Au3SF2 (Immm)

This crystal was modelled from Ag3SF2 (Immm) by replacing Ag by Au.

Method
The geometry is from r2SCAN+D3(BJ) (our DFT code, 500 eV cutoff) under symmetry constraints. Values from the hybrid HSE06+D3(BJ) (our DFT code) and rVV10 (our DFT code) follow a separate relaxation.

Computing times, on virtual CPUs of a shared AMD EPYC server
Method | k-points | One run
r2SCAN+D3(BJ) (our DFT code) | 11×11×11 | 97 s on 1 CPU
rVV10 (our DFT code) | 11×11×11 | 69 s on 1 CPU
r2SCAN+D3(BJ)-ATM (our DFT code) | 11×11×11 | 55 s on 1 CPU
HSE06+D3(BJ) (our DFT code) | 9×9×9 | 57 s on 8 CPUs
One run is the wall time to compute the 6-atom cell from scratch, at fixed geometry with those k-points, plus any analysis of its bands, orbitals and charges, which differs between methods.

The formation energy's elemental references include the S8 molecule. HSE06+D3(BJ) (our DFT code): In tests on layered crystals, this functional made a layer's own lattice about 1% too small, and put the layers about 3% too close. HSE06+D3(BJ) tends to make a metal's bands too wide and its moments too large, so a GGA is often nearer to measurement. The density of states is a broadened average over interpolated bands, and can be 20% or more from the value at the Fermi level itself.

Structure
data_Au3SF2
_symmetry_space_group_name_H-M 'Immm'
_symmetry_Int_Tables_number 71
_cell_length_a 3.535
_cell_length_b 4.696
_cell_length_c 12.029
_cell_angle_alpha 90
_cell_angle_beta 90
_cell_angle_gamma 90
loop_
_atom_site_label
_atom_site_fract_x
_atom_site_fract_y
_atom_site_fract_z
F1 0.5 0 0.2474
S1 0 0.5 0
Au1 0 0 0
Au2 0 0 0.3602

Properties
Property | Method and value
Formation energy (eV/atom) | r2SCAN+D3(BJ) gives −0.429, HSE06+D3(BJ) gives −0.245, rVV10 gives −0.422
Volume per atom (Å³) | r2SCAN+D3(BJ) gives 16.64, HSE06+D3(BJ) gives 16.43, rVV10 gives 17.66
Density of states at E_F (states/eV per atom) | r2SCAN+D3(BJ) gives 0.22, HSE06+D3(BJ) gives 0.16, rVV10 gives 0.27
Highest phonon at Γ (cm⁻¹) | r2SCAN+D3(BJ) gives 344, HSE06+D3(BJ) gives 368, rVV10 gives 291

It has no band gap in r2SCAN+D3(BJ). It has none in HSE06+D3(BJ) either. Local-orbital vdW-DF2 in the program SIESTA disagrees on the volume per atom, giving 19.03 Å³.

Stability
At 0 K, r2SCAN+D3(BJ) finds it unstable, with imaginary vibration at the zone centre (down to 62i cm⁻¹).